Relaxed structures: TaNbW2

The amount of Zr in TaNbW2 was varied, by putting it in place of one Nb atom in cells of 32 and 16 atoms. In each cell the atoms and the lattice relaxed.

TaNbW2 (P2/m), relaxed in PBE (VASP):
{"group": "P2/m", "cell": {"a": 2.811, "b": 4.57, "c": 5.365, "beta": 99.72}, "sites": [["Nb", "1e", 0.5, 0.5, 0], ["Ta", "1f", 0, 0.5, 0.5], ["W", "2m", 0.2536, 0, 0.2501]]}

Zr substituting for Nb in TaNbW2 (P2/m), 12.5% Zr, relaxed in PBE (VASP):
{"group": "C2/m", "cell": {"a": 14.206, "b": 9.162, "c": 10.734, "beta": 128.53}, "sites": [["Nb", "2a", 0, 0, 0], ["Nb", "2b", 0, 0.5, 0], ["Nb", "2d", 0, 0.5, 0.5], ["Nb", "4i", 0.2475, 0.5, 0.2474], ["Nb", "4i", 0.2497, 0, 0.2491], ["Ta", "4i", 0.1245, 0, 0.8743], ["Ta", "4i", 0.125, 0.5, 0.8749], ["Ta", "4i", 0.1253, 0.5, 0.3754], ["Ta", "4i", 0.1269, 0, 0.3735], ["W", "8j", 0.0615, 0.2499, 0.1864], ["W", "8j", 0.062, 0.2528, 0.6885], ["W", "8j", 0.1882, 0.2498, 0.5633], ["W", "8j", 0.1884, 0.2499, 0.0635], ["Zr", "2c", 0, 0, 0.5]]}

Zr substituting for Nb in TaNbW2 (P2/m), 25% Zr, relaxed in PBE (VASP):
{"group": "C2/m", "cell": {"a": 10.793, "b": 9.174, "c": 7.125, "beta": 128.83}, "sites": [["Nb", "2a", 0, 0, 0], ["Nb", "4i", 0.2465, 0, 0.4948], ["Ta", "4i", 0.1258, 0, 0.7494], ["Ta", "4i", 0.1266, 0.5, 0.7476], ["W", "8j", 0.0634, 0.2499, 0.3766], ["W", "8j", 0.1883, 0.2474, 0.1239], ["Zr", "2b", 0, 0.5, 0]]}
